Relaxed structures: MnS

In MnS, every S atom was replaced by O, Se or Te. Each began in the structure of MnS, and the atoms and the lattice relaxed within its symmetry.

MnO (I-4m2), spin-polarized, relaxed in PBE (GPAW):
{"group": "I-4m2", "cell": {"a": 3.403, "c": 4.444}, "sites": [["Mn", "2a", 0, 0, 0], ["O", "2d", 0, 0.5, 0.75]]}

MnSe (I-4m2), spin-polarized, relaxed in PBE (GPAW):
{"group": "I-4m2", "cell": {"a": 4.142, "c": 5.704}, "sites": [["Mn", "2a", 0, 0, 0], ["Se", "2d", 0, 0.5, 0.75]]}

MnTe (I-4m2), spin-polarized, relaxed in PBE (GPAW):
{"group": "I-4m2", "cell": {"a": 4.459, "c": 6.146}, "sites": [["Mn", "2a", 0, 0, 0], ["Te", "2d", 0, 0.5, 0.75]]}

MnSe (I-4m2), held on the lattice of MnS, spin-polarized, relaxed in PBE (GPAW):
{"group": "I-4m2", "cell": {"a": 3.919, "c": 5.376}, "sites": [["Mn", "2a", 0, 0, 0], ["Se", "2d", 0, 0.5, 0.75]]}
